Relaxed structures: LiBr

Films of LiBr with (10-10) faces were cut to different thicknesses. Each has the bulk's composition, and bare surfaces. The in-plane lattice was held at the bulk's, and all atoms relaxed.

LiBr (P63mc), relaxed in PBEsol (GPAW):
{"group": "P6_3mc", "cell": {"a": 4.162, "c": 6.644}, "sites": [["Br", "2b", "1/3", "2/3", 0.9967], ["Li", "2b", "1/3", "2/3", 0.3783]]}

The (10-10) surface of LiBr (P63mc), 3.6 Å film, relaxed in PBEsol (GPAW):
4
Lattice="4.1617 0 0 0 6.6455 0 0 0 14.1934" pbc="T T F"
Br 2.081 6.511 6.268
Li 0 0.965 6.921
Li 2.081 4.287 7.273
Br 0 3.189 7.925

The (10-10) surface of LiBr (P63mc), 7.2 Å film, relaxed in PBEsol (GPAW):
8
Lattice="4.1617 0 0 0 6.6455 0 0 0 17.7735" pbc="T T F"
Br 2.081 0.012 6.35
Li 2.081 4.336 7.003
Li 0 0.705 7.501
Br 0 3.254 7.8
Br 0 6.577 9.974
Li 0 4.028 10.272
Li 2.081 1.013 10.77
Br 2.081 3.334 11.424

The (10-10) surface of LiBr (P63mc), 10.7 Å film, relaxed in PBEsol (GPAW):
12
Lattice="4.1617 0 0 0 6.6455 0 0 0 21.3537" pbc="T T F"
Br 2.081 0.061 6.363
Li 2.081 4.366 6.927
Li 0 0.726 7.552
Br 0 3.295 7.745
Br 0 6.594 10.01
Li 0 4.065 10.172
Li 2.081 0.742 11.181
Br 2.081 3.271 11.344
Br 2.081 6.617 13.609
Li 2.081 4.049 13.802
Li 0 1.043 14.427
Br 0 3.383 14.991

The (10-10) surface of LiBr (P63mc), 14.3 Å film, relaxed in PBEsol (GPAW):
16
Lattice="4.1617 0 0 0 6.6455 0 0 0 24.9338" pbc="T T F"
Br 2.081 0.08 6.36
Li 2.081 4.38 6.896
Li 0 0.739 7.555
Br 0 3.313 7.717
Br 0 6.618 10.015
Li 0 4.093 10.135
Li 2.081 0.749 11.216
Br 2.081 3.288 11.305
Br 2.081 6.611 13.629
Li 2.081 4.072 13.718
Li 0 0.77 14.799
Br 0 3.295 14.919
Br 0 6.635 17.217
Li 0 4.062 17.379
Li 2.081 1.057 18.037
Br 2.081 3.403 18.574
